Monoclinic Mg3Cu6AlGa2 from first principles

Mg3Cu6AlGa2 was derived from MgPd2Ga (P4/mmm) by replacing Pd by Cu, then replacing 33.3% of the Ga by Al in an ordered pattern.

How was it computed?
The DFT code relaxed the cell in PBEsol, with the DFT code's soft PAW datasets, plane waves to 420 eV, Gaussian smearing of 0.1 eV. A copy was also relaxed with the hybrid HSE06 and the machine-learned potential PET-OMAD-S.

Computing times, on virtual CPUs of a shared AMD EPYC server
Method | k-points | One run
PBEsol | 6×6×5 | 62 s on 1 CPU
r2SCAN | 6×6×5 | 67 s on 1 CPU
HSE06 | 6×6×5 | 92 s on 8 CPUs
PET-OMAD-S | n/a | under 1 s on 1 CPU
One run is the wall time to compute the 12-atom cell from scratch, at fixed geometry with those k-points, plus any analysis of its bands, orbitals and charges, which differs between methods.

PBEsol: This metal's shear constants change too much with the k-mesh or smearing to give. HSE06 tends to make a metal's bands too wide and its moments too large, so a GGA is often nearer to measurement. The density of states is a broadened average over interpolated bands, and can be 20% or more from the value at the Fermi level itself.

Where are the atoms?
data_Mg3Cu6AlGa2
_symmetry_space_group_name_H-M 'C2/m'
_symmetry_Int_Tables_number 12
_cell_length_a 8.638
_cell_length_b 5.899
_cell_length_c 6.686
_cell_angle_alpha 90
_cell_angle_beta 103.64
_cell_angle_gamma 90
loop_
_atom_site_label
_atom_site_fract_x
_atom_site_fract_y
_atom_site_fract_z
Mg1 0.1745 0 0.1653
Mg2 0 0.5 0.5
Al1 0 0 0.5
Ga1 0.6749 0 0.1705
Cu1 0.4267 0.2503 0.1667
Cu2 0.25 0.25 0.5

What does the calculation predict?
Property | Method and value
Formation energy (eV/atom) | PBEsol gives −0.116, HSE06 gives −0.144, PET-OMAD-S gives −0.121
Volume per atom (Å³) | PBEsol gives 13.80, HSE06 gives 14.35, PET-OMAD-S gives 13.83
Bulk modulus (GPa) | PBEsol gives 99, PET-OMAD-S gives 91
Density of states within 0.4 eV of E_F (states/eV per atom) | PBEsol gives 0.25, HSE06 gives 0.21

It has no band gap in PBEsol. It has none in HSE06 either.

What is known of its stability?
At 0 K, PBEsol finds no imaginary vibration at the zone centre, though PET-OMAD-S finds it unstable, with imaginary vibration at the zone centre (down to 31i cm⁻¹). Its PBEsol energy of mixing from MgCu2Ga and MgCu2Al in the P4/mmm structure is +5 meV/atom.